Relaxed structures: ZnCdC2O6

One point defect at a time was put into ZnCdC2O6: C vacancy; O vacancy. The perfect cell has 40 atoms. Its lattice was held, and the atoms relaxed.

ZnCdC2O6 (R-3), relaxed in r2SCAN:
{"group": "R-3", "cell": {"a": 4.789, "c": 15.643}, "sites": [["C", "6c", 0, 0, 0.2555], ["Cd", "3b", 0, 0, 0.5], ["O", "18f", 0.0236, 0.7441, 0.7453], ["Zn", "3a", 0, 0, 0]]}

ZnCdC2O6 (R-3), relaxed in r2SCAN+D3(BJ):
{"group": "R-3", "cell": {"a": 4.784, "c": 15.545}, "sites": [["C", "6c", 0, 0, 0.2554], ["Cd", "3b", 0, 0, 0.5], ["O", "18f", 0.0238, 0.2797, 0.7453], ["Zn", "3a", 0, 0, 0]]}

A neutral C vacancy in ZnCdC2O6 (R-3), 40-atom cell, spin-polarized, relaxed in r2SCAN:
{"group": "R3", "cell": {"a": 9.578, "c": 15.643}, "sites": [["C", "3a", 0, 0, 0.746], ["C", "9b", 0, 0.4974, 0.2552], ["C", "9b", 0.0002, 0.4991, 0.7439], ["Cd", "3a", 0, 0, 0.4995], ["Cd", "9b", 0.1732, 0.8261, 0.8356], ["O", "9b", 0.011, 0.6369, 0.255], ["O", "9b", 0.0246, 0.2045, 0.588], ["O", "9b", 0.0278, 0.1428, 0.2528], ["O", "9b", 0.0375, 0.345, 0.0787], ["O", "9b", 0.04, 0.8466, 0.0763], ["O", "9b", 0.1383, 0.1304, 0.7464], ["O", "9b", 0.1555, 0.6949, 0.0794], ["O", "9b", 0.1743, 0.4722, 0.5873], ["Zn", "3a", 0, 0, 0.9972], ["Zn", "9b", 0.001, 0.5017, 0.002]]}

A neutral C vacancy in ZnCdC2O6 (R-3), 40-atom cell, spin-polarized, relaxed in r2SCAN+D3(BJ):
{"group": "R3", "cell": {"a": 9.568, "c": 15.545}, "sites": [["C", "3a", 0, 0, 0.7462], ["C", "9b", 0.0001, 0.4972, 0.2552], ["C", "9b", 0.0002, 0.499, 0.7438], ["Cd", "3a", 0, 0, 0.4995], ["Cd", "9b", 0.1733, 0.8257, 0.8358], ["O", "9b", 0.0112, 0.6368, 0.255], ["O", "9b", 0.0243, 0.2044, 0.588], ["O", "9b", 0.0284, 0.1425, 0.2527], ["O", "9b", 0.0374, 0.345, 0.0787], ["O", "9b", 0.0401, 0.8468, 0.0761], ["O", "9b", 0.1383, 0.1306, 0.7466], ["O", "9b", 0.1555, 0.6949, 0.0794], ["O", "9b", 0.1741, 0.4722, 0.5871], ["Zn", "3a", 0, 0, 0.997], ["Zn", "9b", 0.0009, 0.5018, 0.0021]]}

A neutral O vacancy in ZnCdC2O6 (R-3), 40-atom cell, relaxed in r2SCAN:
39
Lattice="4.7891 -2.765 5.2144 0 -5.53 -5.2144 4.7891 2.765 -5.2144" pbc="T T T"
Cd 6.744 -4.069 -7.53
O 3.742 -2.799 -6.554
C 5.015 -2.777 -6.621
O 5.584 -1.629 -6.425
O 4.208 1.15 -4.054
O 1.7 -5.202 -4.046
O 6.45 -5.234 -4.022
O 8.447 -4.25 -3.992
O 3.706 -4.232 -4.018
C 7.168 -4.159 -4.026
C 2.418 -4.145 -4.038
O 1.868 -2.979 -4.013
O 6.595 -3.012 -4.038
O 4.044 -1.069 -4.02
C 4.771 -0.006 -4.027
O 6.049 -0.095 -3.944
Cd 0.015 -2.77 -2.597
Cd 4.798 -2.752 -2.621
Cd 2.411 1.376 -2.612
O 5.556 -4.472 -1.272
O 7.692 -2.509 -1.253
O 7.879 -0.286 -1.251
O 5.372 -6.685 -1.226
C 4.807 -5.53 -1.233
O 3.534 -5.417 -1.229
O 3.001 -2.512 -1.203
C 2.437 -1.358 -1.205
O 1.159 -1.26 -1.245
C 7.151 -1.341 -1.219
O 5.862 -1.227 -1.204
O 3.169 -0.293 -1.203
Zn 4.795 -8.278 -0.027
Zn 2.425 -4.109 0.03
Zn 7.188 -4.141 -0.02
Zn 4.703 -0.167 0.198
O 4.068 -3.891 1.244
O 6.029 -2.843 1.247
C 4.741 -2.791 1.28
O 4.124 -1.675 1.359

A neutral O vacancy in ZnCdC2O6 (R-3), 40-atom cell, relaxed in PBEsol:
39
Lattice="4.7906 -2.7658 5.1855 0 -5.5317 -5.1855 4.7906 2.7658 -5.1855" pbc="T T T"
Cd 6.717 -4.076 -7.458
C 5.035 -2.769 -6.597
O 3.764 -2.814 -6.539
O 5.594 -1.618 -6.392
O 1.704 -5.211 -4.031
O 6.455 -5.24 -3.996
O 3.71 -4.226 -4.003
C 7.17 -4.159 -4.003
O 8.453 -4.245 -3.969
C 2.416 -4.148 -4.02
O 1.859 -2.979 -3.991
O 6.59 -3.01 -4.016
O 4.049 -1.08 -4.006
C 4.772 -0.008 -4.008
O 4.2 1.148 -4.037
O 6.054 -0.089 -3.917
Cd 0.013 -2.767 -2.582
Cd 4.796 -2.756 -2.608
Cd 2.413 1.375 -2.598
O 5.56 -4.468 -1.266
O 5.38 -6.688 -1.224
C 4.81 -5.531 -1.226
O 3.534 -5.42 -1.217
O 3.007 -2.516 -1.197
O 7.701 -2.512 -1.245
C 2.437 -1.36 -1.199
O 1.154 -1.265 -1.237
C 7.15 -1.344 -1.212
O 5.857 -1.238 -1.195
O 3.169 -0.29 -1.2
O 7.874 -0.28 -1.247
Zn 4.797 -8.279 -0.025
Zn 2.432 -4.107 0.036
Zn 7.175 -4.129 -0.005
Zn 4.705 -0.168 0.202
O 4.074 -3.897 1.241
O 6.037 -2.84 1.248
C 4.744 -2.79 1.276
O 4.12 -1.675 1.348

A neutral O vacancy in ZnCdC2O6 (R-3), 40-atom cell, relaxed in r2SCAN+D3(BJ):
39
Lattice="4.7842 -2.7621 5.1817 0 -5.5243 -5.1817 4.7842 2.7621 -5.1817" pbc="T T T"
Cd 6.742 -4.063 -7.481
C 5.005 -2.778 -6.572
O 3.731 -2.793 -6.505
O 5.576 -1.631 -6.382
O 1.699 -5.198 -4.018
O 6.444 -5.228 -3.998
O 3.704 -4.228 -3.992
C 7.162 -4.154 -4.001
O 8.44 -4.246 -3.965
C 2.416 -4.142 -4.01
O 1.867 -2.976 -3.986
O 6.589 -3.007 -4.013
O 4.04 -1.068 -3.995
C 4.767 -0.006 -4.002
O 4.204 1.151 -4.027
O 6.044 -0.093 -3.919
Cd 0.015 -2.768 -2.58
Cd 4.794 -2.749 -2.604
Cd 2.408 1.375 -2.596
O 5.549 -4.468 -1.266
O 5.365 -6.679 -1.219
C 4.801 -5.525 -1.227
O 3.528 -5.411 -1.225
O 2.997 -2.511 -1.197
O 7.683 -2.508 -1.248
C 2.434 -1.358 -1.198
O 1.156 -1.259 -1.237
C 7.144 -1.34 -1.213
O 5.856 -1.224 -1.2
O 3.166 -0.294 -1.198
O 7.872 -0.286 -1.245
Zn 4.79 -8.271 -0.026
Zn 2.422 -4.104 0.03
Zn 7.184 -4.141 -0.025
Zn 4.702 -0.162 0.192
O 4.062 -3.885 1.237
O 6.023 -2.839 1.237
C 4.736 -2.786 1.273
O 4.119 -1.67 1.353
